YbNi2SiGe (I4mm)

The starting structure is that of YbNi2Ge2 (I4/mmm), with half of the Ge replaced by Si in one ordered arrangement.

The geometry is from PBE (VASP, 500 eV cutoff) under symmetry constraints. Single-point runs followed with all-electron PBEsol (Elk). Values from the machine-learned potential PET-OMat-S follow a separate relaxation.

Computing times, on virtual CPUs of a shared server
Method | k-points | One run
PBE (VASP) | 10×10×10 | not given
PBEsol (Elk) | 10×10×10 | 18 min on 8 CPUs
r2SCAN (VASP) | 10×10×10 | not given
PET-OMat-S | n/a | under 1 s on 1 CPU
One run is the wall time to compute the 5-atom cell from scratch, at fixed geometry with those k-points, plus any analysis of its bands, orbitals and charges, which differs between methods.

The density of states is a broadened average over interpolated bands, and can be 20% or more from the value at the Fermi level itself. The properties listed below are for a state with no moment on Ni. PBE: The 4f electrons are frozen in the core as in Yb2+, so there are no 4f levels or moments. PBE (VASP): With the Yb_2 pseudopotential, volumes can be far from those in all-electron runs with the same functional: YbO's is 5% smaller and YbF2's over 10% smaller, while YbS's is 4% larger. The k-mesh alone can make changes of about 3% in the density of states, so its trend here is hardly resolved.

Tetragonal, I4mm (No. 107), with a = 4.028 Å, c = 9.725 Å
Si 2a (0, 0, 0.366)
Ni 4b (0, 1/2, 0.255)
Ge 2a (0, 0, 0.625)
Yb 2a (0, 0, 0.000)

Property | Method and value
Formation energy (eV/atom) | PBE gives −0.667, PET-OMat-S gives −0.745
Volume per atom (Å³) | PBE gives 15.78, PET-OMat-S gives 15.18
Bulk modulus (GPa) | PBE gives 103, PET-OMat-S gives 130
Density of states at E_F (states/eV per atom) | PBE gives 0.62, PBEsol gives 1.05
Shear modulus (GPa) | PBE gives 46, PET-OMat-S gives 53
Highest phonon at Γ (cm⁻¹) | PBE gives 355, PET-OMat-S gives 370

It has no band gap in PBE, and the states at the Fermi level are mainly Ni d.

At 0 K, PBE finds no imaginary vibration at the zone centre.